AlGaSb2 (P4/mmm)

This crystal was derived from ScGaN2 (P4/mmm; itself made from ScN by substitution) by replacing Sc by Al, then replacing N by Sb.

Method
Structure relaxed by PBEsol in a DFT program. Relaxed separately: the machine-learned potential SevenNet-l3i5 and r2SCAN.

Computing times, on virtual CPUs of a shared Intel Xeon (Granite Rapids) server
Method | k-points | One run
PBEsol | 11×11×8 | 48 s on 1 CPU
r2SCAN | 11×11×8 | 49 s on 1 CPU
HSE03+SOC | 6×6×4 | 2.3 min on 6 CPUs
SevenNet-l3i5 | n/a | under 1 s on 1 CPU
One run is the wall time to compute the 4-atom cell from scratch, at fixed geometry with those k-points, plus any analysis of its bands, orbitals and charges, which differs between methods.

A machine-learned potential finds that this structure, once disturbed, distorts and gains at least 41 meV per atom. The density of states is a broadened average over interpolated bands, and can be 20% or more from the value at the Fermi level itself. PBEsol: This metal's shear constants change too much with the k-mesh or smearing to give. The Fermi velocity is from interpolated bands, which at times puts it 10 to 20% too low.

Structure
The crystal is tetragonal (P4/mmm). Its primitive cell in extended XYZ format, in Å:
4
Lattice="2.852 0 2.852 2.852 0 -2.852 0 5.6748 0" pbc="T T T"
Sb 0 2.837 0
Sb 2.852 0 0
Al 0 0 0
Ga 2.852 2.837 0

Properties
Property | PBEsol | SevenNet-l3i5 | r2SCAN
Formation energy (eV/atom) | 0.026 | 0.017 | 0.051
Volume per atom (Å³) | 23.08 | 23.84 | 23.56
Bulk modulus (GPa) | 67 | 61 | 65
Density of states at E_F (states/eV per atom) | 0.54 | n/a | 0.52
Highest phonon at Γ (cm⁻¹) | 210 | 172 | n/a
Mean Fermi velocity (10⁵ m/s) | 8.5 | n/a | 8.5

It has no band gap in PBEsol, and the states at the Fermi level are mainly Sb p.

Stability
At 0 K, PBEsol finds a vibration that is very soft or unstable. In PBEsol it is unstable against its elements.